Relaxed structures: NbWB2

The Nb and W atoms of NbWB2 were arranged in different patterns on the sites that they share. All patterns used one cell of 16 atoms with 8 of these sites, and the atoms and the lattice relaxed.

NbWB2 (P1), P1 order with 60% unlike pairs, relaxed in PBEsol (VASP) (doubtful: it relaxed to a cell whose proportions differ from the given one's by over 8%):
16
Lattice="3.1112 -1.6076 -4.2705 -3.1134 1.6087 -4.2726 -0.0009 6.4308 -0.0008" pbc="T T T"
B 0.008 -0.002 -6.053
B 0.003 3.217 -6.052
B 1.547 -0.007 -5.021
B -1.549 3.215 -5.017
B 1.549 3.222 -5.039
B -1.554 6.435 -5.018
Nb 0.002 1.601 -4.272
W -0.004 4.829 -4.311
Nb 3.097 4.826 -4.284
W 1.563 -0.001 -2.48
W -1.569 3.213 -2.494
Nb 1.551 3.22 -2.518
W -1.548 6.43 -2.508
B -0.008 1.601 -1.782
B -0.008 4.831 -1.803
Nb 0.01 3.215 -0.019

NbWB2 (P1), P1 order with 55% unlike pairs, relaxed in r2SCAN (VASP):
16
Lattice="3.1224 -1.6165 -4.2877 -3.1269 1.6153 -4.2905 0.0003 6.464 0.0009" pbc="T T T"
B 0.001 3.249 -6.073
B 0.005 6.445 -6.072
B 1.552 -0.008 -5.065
B -1.557 3.249 -5.043
B 1.554 3.239 -5.041
B -1.553 6.444 -5.039
Nb -0.007 1.621 -4.298
W 0.007 4.842 -4.32
Nb 1.564 -0.006 -2.521
W -1.562 3.247 -2.501
W 1.558 3.236 -2.496
W -1.569 6.449 -2.511
B -0.009 1.624 -1.79
B -0.01 4.84 -1.808
Nb 0.002 3.239 -0.011
Nb -0.002 6.456 -0.021

NbWB2 (P1), P1 order with 55% unlike pairs, relaxed in PBEsol (VASP) (doubtful: it relaxed to a cell whose proportions differ from the given one's by over 8%):
16
Lattice="3.109 -1.6088 -4.2715 -3.1131 1.6075 -4.274 0 6.4325 0.001" pbc="T T T"
B 0.001 3.231 -6.051
B 0.004 6.416 -6.052
B 1.546 -0.008 -5.042
B -1.551 3.232 -5.022
B 1.548 3.222 -5.018
B -1.549 6.414 -5.018
Nb -0.007 1.612 -4.282
W 0.005 4.818 -4.3
Nb 1.558 -0.005 -2.512
W -1.555 3.23 -2.495
W 1.552 3.22 -2.491
W -1.562 6.42 -2.504
B -0.008 1.615 -1.784
B -0.009 4.817 -1.801
Nb 0.001 3.223 -0.011
Nb -0.002 6.426 -0.02

NbWB2 (P-1), relaxed in r2SCAN (VASP):
{"group": "P-1", "cell": {"a": 3.233, "b": 5.535, "c": 5.551, "alpha": 101.12, "beta": 106.93, "gamma": 106.97}, "sites": [["B", "2i", 0.1229, 0.5639, 0.1819], ["B", "2i", 0.3719, 0.9344, 0.309], ["Nb", "2i", 0.125, 0.2706, 0.4797], ["W", "2i", 0.3754, 0.2306, 0.0206]]}

NbWB2 (P-1), relaxed in PBEsol (VASP) (doubtful: it relaxed to a cell whose proportions differ from the given one's by over 8%):
{"group": "P-1", "cell": {"a": 3.218, "b": 5.513, "c": 5.528, "alpha": 101.17, "beta": 106.91, "gamma": 106.95}, "sites": [["B", "2i", 0.1231, 0.5637, 0.1825], ["B", "2i", 0.3724, 0.9347, 0.3096], ["Nb", "2i", 0.1252, 0.2709, 0.4797], ["W", "2i", 0.3753, 0.2303, 0.0208]]}
